Relaxed structures: ScAlN2

A uniaxial stress strained ScAlN2 along [100]. Positive strain is tensile. Indices refer to the conventional cell of the ordered crystal (P4/mmm). On the cubic axes of the simpler crystal in which Al and Sc aren't told apart, [100] is of the type <110>. The atoms and the rest of the lattice relaxed, so that the only stress is the imposed one.

ScAlN2 (P4/mmm), -2% uniaxial strain along [100], relaxed in PBEsol (GPAW):
{"group": "Pmmm", "cell": {"a": 2.974, "b": 3.039, "c": 4.337}, "sites": [["Al", "1a", 0, 0, 0], ["N", "1c", 0, 0, 0.5], ["N", "1f", 0.5, 0.5, 0], ["Sc", "1h", 0.5, 0.5, 0.5]]}

ScAlN2 (P4/mmm), -1% uniaxial strain along [100], relaxed in PBEsol (GPAW):
{"group": "Pmmm", "cell": {"a": 3.005, "b": 3.037, "c": 4.324}, "sites": [["Al", "1a", 0, 0, 0], ["N", "1c", 0, 0, 0.5], ["N", "1f", 0.5, 0.5, 0], ["Sc", "1h", 0.5, 0.5, 0.5]]}

ScAlN2 (P4/mmm), +1% uniaxial strain along [100], relaxed in PBEsol (GPAW):
{"group": "Pmmm", "cell": {"a": 3.034, "b": 3.065, "c": 4.298}, "sites": [["Al", "1a", 0, 0, 0], ["N", "1c", 0, 0, 0.5], ["N", "1f", 0.5, 0.5, 0], ["Sc", "1h", 0.5, 0.5, 0.5]]}

ScAlN2 (P4/mmm), +2% uniaxial strain along [100], relaxed in PBEsol (GPAW):
{"group": "Pmmm", "cell": {"a": 3.033, "b": 3.096, "c": 4.284}, "sites": [["Al", "1a", 0, 0, 0], ["N", "1c", 0, 0, 0.5], ["N", "1f", 0.5, 0.5, 0], ["Sc", "1h", 0.5, 0.5, 0.5]]}

ScAlN2 (P4/mmm), +2% uniaxial strain along [100], other dimensions held, relaxed in PBEsol (GPAW):
{"group": "Pmmm", "cell": {"a": 3.035, "b": 3.096, "c": 4.311}, "sites": [["Al", "1a", 0, 0, 0], ["N", "1c", 0, 0, 0.5], ["N", "1f", 0.5, 0.5, 0], ["Sc", "1h", 0.5, 0.5, 0.5]]}
